Relaxed structures: AgCuAu2Sn2

In AgCuAu2Sn2, one Ag atom in 6 was replaced by Pd, Cd or In. All runs used one cell of 36 atoms, in which the atoms and the lattice relaxed.

AgCuAu2Sn2 (C2/m), relaxed in PBEsol:
{"group": "C2/m", "cell": {"a": 5.799, "b": 13.348, "c": 5.827, "beta": 90.0}, "sites": [["Ag", "2a", 0, 0, 0], ["Ag", "2b", 0, 0.5, 0], ["Au", "8j", 0.2496, 0.3654, 0.7298], ["Cu", "2c", 0, 0, 0.5], ["Cu", "2d", 0, 0.5, 0.5], ["Sn", "8j", 0.2497, 0.1612, 0.7514]]}

Pd substituting for Ag in AgCuAu2Sn2 (C2/m), 1 in 6, relaxed in PBEsol:
{"group": "C2/m", "cell": {"a": 13.037, "b": 13.318, "c": 8.156, "beta": 108.32}, "sites": [["Ag", "2d", 0, 0.5, 0.5], ["Ag", "4i", 0.167, 0.5, 0.8314], ["Ag", "4i", 0.1694, 0, 0.8356], ["Au", "8j", 0.0045, 0.3619, 0.2435], ["Au", "8j", 0.1583, 0.1347, 0.0901], ["Au", "8j", 0.1755, 0.133, 0.5786], ["Cu", "2a", 0, 0, 0], ["Cu", "2b", 0, 0.5, 0], ["Cu", "4i", 0.1618, 0.5, 0.3252], ["Cu", "4i", 0.165, 0, 0.3335], ["Pd", "2c", 0, 0, 0.5], ["Sn", "8j", 0.0002, 0.1558, 0.7408], ["Sn", "8j", 0.166, 0.3381, 0.0822], ["Sn", "8j", 0.1663, 0.3376, 0.5832]]}

Pd substituting for Ag in AgCuAu2Sn2 (C2/m), 1 in 6, relaxed in r2SCAN:
{"group": "C2/m", "cell": {"a": 13.198, "b": 13.342, "c": 8.248, "beta": 108.44}, "sites": [["Ag", "2d", 0, 0.5, 0.5], ["Ag", "4i", 0.1669, 0.5, 0.8309], ["Ag", "4i", 0.1699, 0, 0.8364], ["Au", "8j", 0.0043, 0.3606, 0.2436], ["Au", "8j", 0.1579, 0.1353, 0.0908], ["Au", "8j", 0.1757, 0.1337, 0.579], ["Cu", "2a", 0, 0, 0], ["Cu", "2b", 0, 0.5, 0], ["Cu", "4i", 0.161, 0.5, 0.3223], ["Cu", "4i", 0.1648, 0, 0.3339], ["Pd", "2c", 0, 0, 0.5], ["Sn", "8j", 0.0005, 0.1543, 0.2595], ["Sn", "8j", 0.1647, 0.339, 0.0828], ["Sn", "8j", 0.1673, 0.3386, 0.5816]]}

Pd substituting for Ag in AgCuAu2Sn2 (C2/m), 1 in 6, relaxed in HSE06:
{"group": "C2/m", "cell": {"a": 13.143, "b": 13.503, "c": 8.216, "beta": 108.16}, "sites": [["Ag", "2b", 0, 0.5, 0], ["Ag", "4i", 0.1664, 0.5, 0.3319], ["Ag", "4i", 0.1698, 0, 0.3358], ["Au", "8j", 0.0037, 0.36, 0.7439], ["Au", "8j", 0.1584, 0.1353, 0.5895], ["Au", "8j", 0.1749, 0.1341, 0.0797], ["Cu", "2c", 0, 0, 0.5], ["Cu", "2d", 0, 0.5, 0.5], ["Cu", "4i", 0.1615, 0.5, 0.8263], ["Cu", "4i", 0.1666, 0, 0.8351], ["Pd", "2a", 0, 0, 0], ["Sn", "8j", 0.0005, 0.1559, 0.7612], ["Sn", "8j", 0.1659, 0.3366, 0.5828], ["Sn", "8j", 0.1666, 0.3364, 0.0828]]}

Cd substituting for Ag in AgCuAu2Sn2 (C2/m), 1 in 6, relaxed in PBEsol:
{"group": "C2/m", "cell": {"a": 13.104, "b": 13.296, "c": 8.319, "beta": 109.59}, "sites": [["Ag", "2d", 0, 0.5, 0.5], ["Ag", "4i", 0.1649, 0, 0.8311], ["Ag", "4i", 0.1661, 0.5, 0.8357], ["Au", "8j", 0.0083, 0.3675, 0.243], ["Au", "8j", 0.1615, 0.1347, 0.0885], ["Au", "8j", 0.1742, 0.1342, 0.5733], ["Cd", "2c", 0, 0, 0.5], ["Cu", "2a", 0, 0, 0], ["Cu", "2b", 0, 0.5, 0], ["Cu", "4i", 0.168, 0.5, 0.342], ["Cu", "4i", 0.1696, 0, 0.3307], ["Sn", "8j", 0.0017, 0.1637, 0.2426], ["Sn", "8j", 0.1655, 0.3389, 0.5859], ["Sn", "8j", 0.1673, 0.3402, 0.0851]]}

Cd substituting for Ag in AgCuAu2Sn2 (C2/m), 1 in 6, relaxed in r2SCAN:
{"group": "C2/m", "cell": {"a": 13.369, "b": 13.257, "c": 8.454, "beta": 110.4}, "sites": [["Ag", "2d", 0, 0.5, 0.5], ["Ag", "4i", 0.1628, 0, 0.825], ["Ag", "4i", 0.1648, 0.5, 0.8439], ["Au", "8j", 0.0074, 0.3648, 0.243], ["Au", "8j", 0.1628, 0.1355, 0.0838], ["Au", "8j", 0.1785, 0.1321, 0.5664], ["Cd", "2c", 0, 0, 0.5], ["Cu", "2a", 0, 0, 0], ["Cu", "2b", 0, 0.5, 0], ["Cu", "4i", 0.1634, 0.5, 0.3538], ["Cu", "4i", 0.1787, 0, 0.3269], ["Sn", "8j", 0.0079, 0.1596, 0.2393], ["Sn", "8j", 0.1637, 0.3371, 0.5917], ["Sn", "8j", 0.1666, 0.3422, 0.0927]]}

Cd substituting for Ag in AgCuAu2Sn2 (C2/m), 1 in 6, relaxed in HSE06:
{"group": "C2/m", "cell": {"a": 13.177, "b": 13.5, "c": 8.392, "beta": 109.42}, "sites": [["Ag", "2d", 0, 0.5, 0.5], ["Ag", "4i", 0.1654, 0, 0.8316], ["Ag", "4i", 0.166, 0.5, 0.8355], ["Au", "8j", 0.0073, 0.3658, 0.244], ["Au", "8j", 0.1625, 0.1363, 0.0877], ["Au", "8j", 0.1735, 0.1353, 0.5738], ["Cd", "2c", 0, 0, 0.5], ["Cu", "2a", 0, 0, 0], ["Cu", "2b", 0, 0.5, 0], ["Cu", "4i", 0.1676, 0.5, 0.3404], ["Cu", "4i", 0.169, 0, 0.33], ["Sn", "8j", 0.0019, 0.1643, 0.2419], ["Sn", "8j", 0.1659, 0.3377, 0.5858], ["Sn", "8j", 0.1668, 0.3392, 0.0856]]}

In substituting for Ag in AgCuAu2Sn2 (C2/m), 1 in 6, relaxed in PBEsol:
{"group": "C2/m", "cell": {"a": 13.289, "b": 13.217, "c": 8.376, "beta": 110.47}, "sites": [["Ag", "2d", 0, 0.5, 0.5], ["Ag", "4i", 0.162, 0, 0.8239], ["Ag", "4i", 0.1638, 0.5, 0.8439], ["Au", "8j", 0.0074, 0.366, 0.2425], ["Au", "8j", 0.1651, 0.1352, 0.0816], ["Au", "8j", 0.1792, 0.1305, 0.5641], ["Cu", "2a", 0, 0, 0], ["Cu", "2b", 0, 0.5, 0], ["Cu", "4i", 0.1626, 0.5, 0.355], ["Cu", "4i", 0.1818, 0, 0.3239], ["In", "2c", 0, 0, 0.5], ["Sn", "8j", 0.0095, 0.1611, 0.2352], ["Sn", "8j", 0.1618, 0.3353, 0.5921], ["Sn", "8j", 0.1682, 0.3421, 0.0929]]}

In substituting for Ag in AgCuAu2Sn2 (C2/m), 1 in 6, relaxed in r2SCAN:
{"group": "C2/m", "cell": {"a": 13.529, "b": 13.18, "c": 8.504, "beta": 111.05}, "sites": [["Ag", "2d", 0, 0.5, 0.5], ["Ag", "4i", 0.1602, 0, 0.8212], ["Ag", "4i", 0.1631, 0.5, 0.8502], ["Au", "8j", 0.0064, 0.3632, 0.2429], ["Au", "8j", 0.1654, 0.1363, 0.0797], ["Au", "8j", 0.1819, 0.1289, 0.5602], ["Cu", "2a", 0, 0, 0], ["Cu", "2b", 0, 0.5, 0], ["Cu", "4i", 0.1587, 0.5, 0.3583], ["Cu", "4i", 0.1909, 0, 0.3236], ["In", "2c", 0, 0, 0.5], ["Sn", "8j", 0.0141, 0.1576, 0.2338], ["Sn", "8j", 0.161, 0.3343, 0.5946], ["Sn", "8j", 0.1675, 0.344, 0.0989]]}

In substituting for Ag in AgCuAu2Sn2 (C2/m), 1 in 6, relaxed in HSE06:
{"group": "C2/m", "cell": {"a": 13.404, "b": 13.39, "c": 8.447, "beta": 110.42}, "sites": [["Ag", "2d", 0, 0.5, 0.5], ["Ag", "4i", 0.1623, 0, 0.8244], ["Ag", "4i", 0.1637, 0.5, 0.8445], ["Au", "8j", 0.0062, 0.3642, 0.2433], ["Au", "8j", 0.1661, 0.1366, 0.0807], ["Au", "8j", 0.1784, 0.1309, 0.5639], ["Cu", "2a", 0, 0, 0], ["Cu", "2b", 0, 0.5, 0], ["Cu", "4i", 0.1618, 0.5, 0.3486], ["Cu", "4i", 0.1801, 0, 0.3224], ["In", "2c", 0, 0, 0.5], ["Sn", "8j", 0.0104, 0.1616, 0.2346], ["Sn", "8j", 0.1628, 0.3343, 0.592], ["Sn", "8j", 0.168, 0.3411, 0.0946]]}
